Computed properties of Ba2La2Cu2Se3S3 (Pm)

This crystal was built from BaLaCuS3 (P21/m) by making a 1 + 1 superlattice of S and Se (010) planes (on the ordered crystal's own axes).

How was it computed?
The geometry is from HSE06 (VASP, 520 eV cutoff) under symmetry constraints. Values from r2SCAN (VASP) and the machine-learned potential PET-MAD-S 1.6 follow a separate relaxation.

Computing times, on virtual CPUs of a shared AMD EPYC server
Method | k-points | One run
HSE06 (VASP) | 3×2×2 | 11 min on 16 CPUs
r2SCAN (VASP) | 6×3×3 | 5.3 min on 16 CPUs
LAK (VASP) | 6×3×3 | 13 min on 6 CPUs
MS1 (VASP) | 6×3×3 | 14 min on 8 CPUs
PET-MAD-S 1.6 | n/a | under 1 s on 1 CPU
One run is the wall time to compute the 12-atom cell from scratch, at fixed geometry with those k-points, plus any analysis of its bands, orbitals and charges, which differs between methods. Semilocal runs correct the energies, forces and stresses of HSE06 (VASP) for a coarse k-mesh, and a single run's time leaves them out.

The formation energy's elemental references include the S8 molecule. The HSE06 k-mesh is coarse, which can put its gap about 0.1 eV off.

What does the calculation predict?
Property | HSE06 | r2SCAN | PET-MAD-S 1.6
Band gap (eV) | 1.74 | 1.02 | n/a
Formation energy (eV/atom) | −1.867 | −1.904 | −1.923
Volume per atom (Å³) | 27.90 | 27.92 | 27.90
Bulk modulus (GPa) | n/a | n/a | 46
Harmonic-mean electron mass (m_e) | n/a | 0.579 | n/a
Harmonic-mean hole mass (m_e) | n/a | 1.50 | n/a

In HSE06 the gap is nearly direct.

What is known of its stability?
At 0 K, PET-MAD-S 1.6 finds no imaginary vibration in a supercell of 48 atoms.

Where are the atoms?
The crystal is monoclinic (Pm). Its primitive cell in extended XYZ format, in Å:
12
Lattice="0 0 -4.2028 1.9185 -8.7662 0 -9.0938 0.0311 0" pbc="T T T"
Se 0.492 -7.787 -1.051
Se -0.726 -3.787 -1.051
Se -4.22 -1.734 -1.051
S -7.566 -0.986 -3.152
S -6.593 -4.92 -3.152
S -2.89 -7.099 -3.152
Cu -2.004 -8.004 -1.051
Cu -5.246 -0.676 -3.152
Ba -5.34 -7.158 -1.051
Ba -1.746 -1.515 -3.152
La -6.897 -2.892 -1.051
La -0.316 -5.852 -3.152